Tetragonal Li2NaNbSe4 from first principles

Li2NaNbSe4 was modelled from K2NaNbSe4 (I-42m) by replacing K by Li.

Structure relaxed by PBEsol in our DFT code. Relaxed separately: the machine-learned potential SevenNet-0 and r2SCAN (GPAW).

Computing times, on virtual CPUs of a shared AMD EPYC server
Method | k-points | One run
PBEsol (our DFT code) | 5×5×5 | 24 s on 1 CPU
r2SCAN (GPAW) | 5×5×5 | not given
SevenNet-0 | n/a | under 1 s on 1 CPU
PBEsol+DMFT (w2dynamics) | 6×6×6 | not given
One run is the wall time to compute the 8-atom cell from scratch, at fixed geometry with those k-points, plus any analysis of its bands, orbitals and charges, which differs between methods. DMFT's k-points and times are for primitive cells, which can have fewer atoms, and one run covers its bands and all the iterations of its loop.

The cell's proportions changed by 36% as it relaxed. A machine-learned potential finds that this structure, once disturbed, distorts and gains at least 24 meV per atom. A review of the runs doubts the highest phonon at Γ and band gap from r2SCAN (GPAW), as this method may have relaxed the cell to another structure than the given one.

Property | PBEsol | SevenNet-0 | r2SCAN
Band gap (eV) | 1.09 | n/a | 1.83
Formation energy (eV/atom) | −0.926 | −0.956 | −1.139
Volume per atom (Å³) | 22.93 | 24.48 | 25.10
Harmonic-mean electron mass (m_e) | 0.998 | n/a | n/a
Harmonic-mean hole mass (m_e) | 0.51 | n/a | n/a
Highest TO phonon at Γ (cm⁻¹) | 322 | 308 | 349

In PBEsol the gap is direct; the valence edge is mainly Se p; the conduction edge is mainly Nb d. MS1 in the program VASP has no result, as it relaxes the crystal to another structure. The hybrid HISS in our DFT code has no result, as it relaxes the crystal to another structure. Dynamical mean-field theory (PBEsol+DMFT in w2dynamics; U = 3 eV and J = 0.48 eV on Nb d; a static U of 3 eV on Se p) describes the paramagnet at 600 K. Such results depend on U and J, and a gap is typically 0.6 eV off. The paramagnet is an insulator, whose states are 3% Nb d just below the gap and 66% just above. It has a gap of about 1.4 eV and no large unscreened d moment.

At 0 K, PBEsol finds it unstable against strain, though r2SCAN finds no imaginary vibration at the zone centre.

The crystal is tetragonal (I-42m). Its primitive cell in fractional coordinates:
a, b, c = 6.269, 6.269, 6.269 Å; α, β, γ = 115.88°, 115.88°, 97.3°
Na 0 0 0
Li 0 0.5 0.5
Li 0.5 0 0.5
Se 0.5569 0.128 0
Se 0.872 0.872 0.4289
Se 0.128 0.5569 0
Se 0.4431 0.4431 0.5711
Nb 0.5 0.5 0

Nb has 4 Se at 2.40 Å.